Relaxed structures: TiIrZn2

Films of TiIrZn2 were cut with (001), (010) or (100) faces. Each has the bulk's composition, and bare surfaces. Indices refer to the conventional cell of the ordered crystal (P21/m). The in-plane lattice was held at the bulk's, and all atoms relaxed.

TiIrZn2 (P21/m), relaxed in PBEsol (GPAW):
{"group": "P2_1/m", "cell": {"a": 5.303, "b": 4.238, "c": 5.386, "beta": 111.3}, "sites": [["Ir", "2e", 0.3536, 0.25, 0.6258], ["Ti", "2e", 0.1301, 0.75, 0.3639], ["Zn", "2e", 0.1969, 0.75, 0.8788], ["Zn", "2e", 0.3205, 0.25, 0.1345]]}

The (001) surface of TiIrZn2 (P21/m), 10.0 Å film, relaxed in r2SCAN (VASP):
16
Lattice="5.3379 0 0 0 4.2605 0 0 0 21.8257" pbc="T T F"
Zn 4.123 1.065 6.477
Zn 1.495 1.065 6.62
Ti 0.021 3.195 7.661
Ir 2.77 3.195 7.78
Ir 0.632 1.065 9.092
Ti 3.389 1.065 9.066
Zn 1.909 3.195 10.226
Zn 4.637 3.195 10.28
Zn 2.085 1.065 11.545
Zn 4.813 1.065 11.599
Ir 0.752 3.195 12.733
Ti 3.333 3.195 12.759
Ir 3.952 1.065 14.046
Ti 1.363 1.065 14.164
Zn 5.227 3.195 15.206
Zn 2.599 3.195 15.349

The (001) surface of TiIrZn2 (P21/m), 10.0 Å film, relaxed in PBEsol (GPAW):
16
Lattice="5.3036 0 0 0 4.238 0 0 0 21.8257" pbc="T T F"
Zn 4.096 1.059 6.516
Zn 1.481 1.059 6.647
Ti 0.023 3.178 7.684
Ir 2.747 3.178 7.802
Ir 0.635 1.059 9.108
Ti 3.364 1.059 9.083
Zn 1.909 3.178 10.238
Zn 4.616 3.178 10.276
Zn 2.062 1.059 11.549
Zn 4.77 1.059 11.587
Ir 0.74 3.178 12.717
Ti 3.315 3.178 12.743
Ir 3.932 1.059 14.024
Ti 1.353 1.059 14.142
Zn 5.197 3.178 15.179
Zn 2.583 3.178 15.31

The (010) surface of TiIrZn2 (P21/m), 8.5 Å film, relaxed in r2SCAN (VASP):
16
Lattice="5.4353 -0.0005 0 -1.9456 4.9706 0 0 0 19.3651" pbc="T T F"
Zn 0.129 1.601 6.301
Zn -1.022 3.911 6.322
Ti 1.668 4.231 6.541
Ir 2.781 1.661 6.626
Ti 1.77 0.643 8.585
Zn 4.473 0.998 8.567
Ir 0.776 3.215 8.64
Zn 3.406 3.373 8.598
Ir 2.713 1.756 10.726
Zn 0.084 1.597 10.767
Zn -0.984 3.972 10.798
Ti 1.719 4.327 10.78
Ir 0.708 3.309 12.739
Ti 1.822 0.74 12.824
Zn 4.512 1.059 13.044
Zn 3.36 3.369 13.064

The (010) surface of TiIrZn2 (P21/m), 8.5 Å film, relaxed in PBEsol (GPAW):
16
Lattice="5.3862 0.0001 0 -1.9274 4.9409 0 0 0 19.3651" pbc="T T F"
Zn 0.118 1.605 6.327
Zn -1.011 3.914 6.335
Ir 2.75 1.676 6.642
Ti 1.657 4.218 6.564
Ti 1.744 0.641 8.59
Zn 4.419 0.989 8.58
Ir 0.766 3.188 8.646
Zn 3.378 3.364 8.603
Ir 2.693 1.753 10.719
Zn 0.081 1.577 10.762
Zn -0.96 3.952 10.785
Ti 1.715 4.3 10.775
Ir 0.709 3.265 12.723
Ti 1.801 0.723 12.801
Zn 4.47 1.027 13.03
Zn 3.341 3.336 13.038

The (100) surface of TiIrZn2 (P21/m), 9.9 Å film, relaxed in r2SCAN (VASP):
16
Lattice="4.2605 0 0 0 5.4353 0 0 0 21.4169" pbc="T T F"
Ir 3.195 0.669 6.622
Zn 3.195 3.307 6.616
Zn 1.065 4.519 7.022
Ti 1.065 1.747 7.555
Ti 3.195 5.257 8.824
Zn 3.195 2.489 9.322
Zn 1.065 3.668 9.764
Ir 1.065 0.802 9.933
Ir 3.195 4.233 11.484
Zn 3.195 1.367 11.653
Zn 1.065 2.547 12.095
Ti 1.065 5.214 12.593
Ti 3.195 3.288 13.862
Zn 3.195 0.516 14.395
Zn 1.065 1.728 14.801
Ir 1.065 4.366 14.795

The (100) surface of TiIrZn2 (P21/m), 9.9 Å film, relaxed in PBEsol (GPAW):
16
Lattice="4.238 0 0 0 5.3862 0 0 0 21.4169" pbc="T T F"
Ir 3.178 0.668 6.644
Zn 3.178 3.282 6.633
Zn 1.059 4.488 7.066
Ti 1.059 1.743 7.572
Ti 3.178 5.205 8.838
Zn 3.178 2.46 9.326
Zn 1.059 3.636 9.77
Ir 1.059 0.804 9.946
Ir 3.178 4.185 11.47
Zn 3.178 1.353 11.647
Zn 1.059 2.53 12.091
Ti 1.059 5.171 12.579
Ti 3.178 3.246 13.845
Zn 3.178 0.502 14.351
Zn 1.059 1.707 14.784
Ir 1.059 4.322 14.773
